Relaxed structures: Rh

The outermost plane of Rh on both faces of a (111) film of Rh was replaced by Ni, Cu or Au. The film has 5 atoms in its cell. They relaxed, at the in-plane lattice that an earlier step gave it.

A (111) film of Rh, about 11 Å thick, with Ni for the outermost Rh, spin-polarized, relaxed in PBEsol (VASP):
5
Lattice="2.6749 0 0 -1.3375 2.3166 0 0 0 21.6497" pbc="T T F"
Ni 0 1.544 6.661
Rh 1.337 0.772 8.652
Rh 0 0 10.825
Rh 0 1.544 12.997
Ni 1.337 0.772 14.989

A (111) film of Rh, about 11 Å thick, with Cu for the outermost Rh, relaxed in PBEsol (VASP):
5
Lattice="2.6749 0 0 -1.3375 2.3166 0 0 0 21.6497" pbc="T T F"
Cu 0 1.544 6.594
Rh 1.337 0.772 8.666
Rh 0 0 10.825
Rh 0 1.544 12.984
Cu 1.337 0.772 15.056
